Relaxed structures: Ti2TaAl3

In Ti2TaAl3, every Al atom was replaced by Si, Cu or Ge. Each began in the structure of Ti2TaAl3, and the atoms and the lattice relaxed within its symmetry.

Ti2TaAl3 (P2/m), relaxed in r2SCAN (our DFT code):
{"group": "P2/m", "cell": {"a": 4.964, "b": 2.818, "c": 6.952, "beta": 91.63}, "sites": [["Al", "1a", 0, 0, 0], ["Al", "2m", 0.3299, 0, 0.3339], ["Ta", "1e", 0.5, 0.5, 0], ["Ti", "2n", 0.1703, 0.5, 0.6669]]}

Ti2TaAl3 (P2/m), relaxed in MS1 (VASP):
{"group": "P2/m", "cell": {"a": 4.977, "b": 2.816, "c": 6.966, "beta": 91.77}, "sites": [["Al", "1a", 0, 0, 0], ["Al", "2m", 0.3304, 0, 0.333], ["Ta", "1e", 0.5, 0.5, 0], ["Ti", "2n", 0.17, 0.5, 0.6667]]}

Ti2TaAl3 (P2/m), relaxed in HSE06 (our DFT code):
{"group": "P2/m", "cell": {"a": 4.965, "b": 2.813, "c": 6.961, "beta": 91.49}, "sites": [["Al", "1a", 0, 0, 0], ["Al", "2m", 0.3299, 0, 0.334], ["Ta", "1e", 0.5, 0.5, 0], ["Ti", "2n", 0.1689, 0.5, 0.6665]]}

Ti2TaAl3 (P2/m), relaxed in HSE12+SOC (our DFT code):
{"group": "P2/m", "cell": {"a": 4.958, "b": 2.812, "c": 6.952, "beta": 91.42}, "sites": [["Al", "1a", 0, 0, 0], ["Al", "2m", 0.33, 0, 0.3339], ["Ta", "1e", 0.5, 0.5, 0], ["Ti", "2n", 0.1684, 0.5, 0.6664]]}

Ti2TaAl3 (P2/m), relaxed in optB88-vdW (CP2K):
{"group": "P2/m", "cell": {"a": 4.991, "b": 2.821, "c": 6.975, "beta": 91.98}, "sites": [["Al", "1a", 0, 0, 0], ["Al", "2m", 0.3296, 0, 0.334], ["Ta", "1e", 0.5, 0.5, 0], ["Ti", "2n", 0.1707, 0.5, 0.666]]}

Ti2TaSi3 (P2/m), unstable to distortion according to a learned potential, relaxed in r2SCAN (our DFT code):
{"group": "P2/m", "cell": {"a": 4.71, "b": 2.784, "c": 6.714, "beta": 91.98}, "sites": [["Si", "1a", 0, 0, 0], ["Si", "2m", 0.3392, 0, 0.6593], ["Ta", "1e", 0.5, 0.5, 0], ["Ti", "2n", 0.1566, 0.5, 0.3312]]}

Ti2TaSi3 (P2/m), unstable to distortion according to a learned potential, relaxed in HSE06 (our DFT code):
{"group": "P2/m", "cell": {"a": 4.728, "b": 2.774, "c": 6.7, "beta": 92.06}, "sites": [["Si", "1a", 0, 0, 0], ["Si", "2m", 0.3388, 0, 0.6596], ["Ta", "1e", 0.5, 0.5, 0], ["Ti", "2n", 0.1563, 0.5, 0.3315]]}

Ti2TaSi3 (P2/m), unstable to distortion according to a learned potential, relaxed in HSE12+SOC (our DFT code):
{"group": "P2/m", "cell": {"a": 4.72, "b": 2.773, "c": 6.69, "beta": 92.14}, "sites": [["Si", "1a", 0, 0, 0], ["Si", "2m", 0.3388, 0, 0.6596], ["Ta", "1e", 0.5, 0.5, 0], ["Ti", "2n", 0.1558, 0.5, 0.3315]]}

Ti2TaSi3 (P2/m), unstable to distortion according to a learned potential, relaxed in optB88-vdW (CP2K):
{"group": "P2/m", "cell": {"a": 4.749, "b": 2.818, "c": 6.769, "beta": 92.65}, "sites": [["Si", "1a", 0, 0, 0], ["Si", "2m", 0.343, 0, 0.658], ["Ta", "1e", 0.5, 0.5, 0], ["Ti", "2n", 0.1524, 0.5, 0.3302]]}

Ti2TaCu3 (P2/m), relaxed in r2SCAN (our DFT code):
{"group": "P2/m", "cell": {"a": 4.613, "b": 2.868, "c": 6.487, "beta": 90.72}, "sites": [["Cu", "1a", 0, 0, 0], ["Cu", "2m", 0.3283, 0, 0.3371], ["Ta", "1e", 0.5, 0.5, 0], ["Ti", "2n", 0.1717, 0.5, 0.6702]]}

Ti2TaCu3 (P2/m), relaxed in MS1 (VASP):
{"group": "P2/m", "cell": {"a": 4.573, "b": 2.879, "c": 6.484, "beta": 90.57}, "sites": [["Cu", "1a", 0, 0, 0], ["Cu", "2m", 0.3271, 0, 0.6624], ["Ta", "1e", 0.5, 0.5, 0], ["Ti", "2n", 0.1729, 0.5, 0.3293]]}

Ti2TaCu3 (P2/m), relaxed in HSE06 (our DFT code):
{"group": "P2/m", "cell": {"a": 4.597, "b": 2.934, "c": 6.468, "beta": 90.28}, "sites": [["Cu", "1a", 0, 0, 0], ["Cu", "2m", 0.3208, 0, 0.3387], ["Ta", "1e", 0.5, 0.5, 0], ["Ti", "2n", 0.1825, 0.5, 0.6736]]}

Ti2TaCu3 (P2/m), relaxed in HSE12+SOC (our DFT code):
{"group": "P2/m", "cell": {"a": 4.585, "b": 2.939, "c": 6.46, "beta": 90.04}, "sites": [["Cu", "1a", 0, 0, 0], ["Cu", "2m", 0.3188, 0, 0.6607], ["Ta", "1e", 0.5, 0.5, 0], ["Ti", "2n", 0.1846, 0.5, 0.326]]}

Ti2TaCu3 (P2/m), relaxed in optB88-vdW (CP2K):
{"group": "P2/m", "cell": {"a": 4.727, "b": 2.809, "c": 6.637, "beta": 90.97}, "sites": [["Cu", "1a", 0, 0, 0], ["Cu", "2m", 0.3308, 0, 0.3366], ["Ta", "1e", 0.5, 0.5, 0], ["Ti", "2n", 0.1673, 0.5, 0.6684]]}

Ti2TaGe3 (P2/m), unstable to distortion according to a learned potential, relaxed in r2SCAN (our DFT code):
{"group": "P2/m", "cell": {"a": 4.8, "b": 2.905, "c": 6.891, "beta": 94.95}, "sites": [["Ge", "1a", 0, 0, 0], ["Ge", "2m", 0.3406, 0, 0.6594], ["Ta", "1e", 0.5, 0.5, 0], ["Ti", "2n", 0.1535, 0.5, 0.3287]]}

Ti2TaGe3 (P2/m), unstable to distortion according to a learned potential, relaxed in HSE06 (our DFT code):
{"group": "P2/m", "cell": {"a": 4.871, "b": 2.898, "c": 6.791, "beta": 94.99}, "sites": [["Ge", "1a", 0, 0, 0], ["Ge", "2m", 0.3385, 0, 0.6601], ["Ta", "1e", 0.5, 0.5, 0], ["Ti", "2n", 0.1553, 0.5, 0.3298]]}

Ti2TaGe3 (P2/m), unstable to distortion according to a learned potential, relaxed in HSE12+SOC (our DFT code):
{"group": "P2/m", "cell": {"a": 4.855, "b": 2.885, "c": 6.811, "beta": 94.78}, "sites": [["Ge", "1a", 0, 0, 0], ["Ge", "2m", 0.339, 0, 0.66], ["Ta", "1e", 0.5, 0.5, 0], ["Ti", "2n", 0.1549, 0.5, 0.33]]}

Ti2TaGe3 (P2/m), unstable to distortion according to a learned potential, relaxed in optB88-vdW (CP2K):
{"group": "P2/m", "cell": {"a": 4.928, "b": 2.945, "c": 6.903, "beta": 95.55}, "sites": [["Ge", "1a", 0, 0, 0], ["Ge", "2m", 0.338, 0, 0.66], ["Ta", "1e", 0.5, 0.5, 0], ["Ti", "2n", 0.156, 0.5, 0.3288]]}

Ti2TaCu3 (P2/m), held on the lattice of Ti2TaAl3, relaxed in PBEsol (our DFT code):
{"group": "P2/m", "cell": {"a": 4.939, "b": 2.803, "c": 6.916, "beta": 91.68}, "sites": [["Cu", "1a", 0, 0, 0], ["Cu", "2m", 0.3311, 0, 0.3318], ["Ta", "1e", 0.5, 0.5, 0], ["Ti", "2n", 0.1702, 0.5, 0.6697]]}

Ti2TaCu3 (P2/m), held on the lattice of Ti2TaAl3, relaxed in r2SCAN (our DFT code):
{"group": "P2/m", "cell": {"a": 4.964, "b": 2.818, "c": 6.952, "beta": 91.63}, "sites": [["Cu", "1a", 0, 0, 0], ["Cu", "2m", 0.3312, 0, 0.332], ["Ta", "1e", 0.5, 0.5, 0], ["Ti", "2n", 0.1701, 0.5, 0.6705]]}

Ti2TaCu3 (P2/m), held on the lattice of Ti2TaAl3, relaxed in HSE06 (our DFT code):
{"group": "P2/m", "cell": {"a": 4.965, "b": 2.814, "c": 6.961, "beta": 91.47}, "sites": [["Cu", "1a", 0, 0, 0], ["Cu", "2m", 0.3325, 0, 0.334], ["Ta", "1e", 0.5, 0.5, 0], ["Ti", "2n", 0.1673, 0.5, 0.6731]]}

Ti2TaCu3 (P2/m), held on the lattice of Ti2TaAl3, relaxed in HSE12+SOC (our DFT code):
{"group": "P2/m", "cell": {"a": 4.958, "b": 2.813, "c": 6.953, "beta": 91.41}, "sites": [["Cu", "1a", 0, 0, 0], ["Cu", "2m", 0.3324, 0, 0.3339], ["Ta", "1e", 0.5, 0.5, 0], ["Ti", "2n", 0.1676, 0.5, 0.6721]]}

Ti2TaCu3 (P2/m), held on the lattice of Ti2TaAl3, relaxed in optB88-vdW (CP2K):
{"group": "P2/m", "cell": {"a": 4.991, "b": 2.821, "c": 6.975, "beta": 91.98}, "sites": [["Cu", "1a", 0, 0, 0], ["Cu", "2m", 0.3302, 0, 0.333], ["Ta", "1e", 0.5, 0.5, 0], ["Ti", "2n", 0.17, 0.5, 0.6695]]}
